YAgSe2 (R-3m)

YAgSe2 was built from ScAgSe2 (R-3m) by replacing Sc by Y.

Method
Our DFT code relaxed the cell in r2SCAN, with our DFT code's soft PAW datasets, plane waves to 500 eV, Gaussian smearing of 0.1 eV. That geometry also served for the hybrid HSE06 (VASP). A copy was also relaxed with PBEsol (VASP).

Computing times, on virtual CPUs of a shared AMD EPYC server
Method | k-points | One run
r2SCAN (our DFT code) | 10×10×10 | 58 s on 1 CPU
r2SCAN (GPAW) | 10×10×10 | not given
PBEsol (VASP) | 10×10×10 | not given
TASK (VASP) | 10×10×10 | not given
LAK (VASP) | 10×10×10 | not given
PBE0 (our DFT code) | 6×6×6 | 33 s on 2 CPUs
HSE06 (VASP) | 6×6×6 | not given
One run is the wall time to compute the 4-atom cell from scratch, at fixed geometry with those k-points, plus any analysis of its bands, orbitals and charges, which differs between methods.

A machine-learned potential finds that this structure, once disturbed, distorts and gains at least 34 meV per atom.

Properties
Property | Method and value
Band gap (eV) | r2SCAN gives 1.97, HSE06 gives 2.52, PBEsol gives 1.43
Formation energy (eV/atom) | r2SCAN gives −1.405, PBEsol gives −1.166
Volume per atom (Å³) | r2SCAN gives 24.15, PBEsol gives 22.96
Bulk modulus (GPa) | PBEsol gives 69
Harmonic-mean electron mass (m_e) | r2SCAN gives 0.814, PBEsol gives 0.860

In r2SCAN the gap is indirect; the valence edge is mainly Se p and Ag d; the conduction edge is mainly Y d. PBE0 typically makes a semiconductor's gap 0.5 eV too wide. The hybrid PBE0 in our DFT code disagrees on the band gap, giving 3.17 eV. RPA@r2SCAN in the program VASP has no result, as it didn't converge within the allowed steps.

Stability
At 0 K, PBEsol finds no imaginary vibration at the zone centre, though the machine-learned potential SevenNet-0 finds a vibration that is very soft or unstable.

Structure
The crystal is trigonal (R-3m). Its primitive cell in POSCAR format:
YAgSe2
1.0
2.0751 3.5942 0
-2.0751 3.5942 0
0 -2.3961 6.4755
Y Se Ag
1 2 1
Direct
0.5 0.5 0.5
0.2484 0.2484 0.7453
0.7516 0.7516 0.2547
0 0 0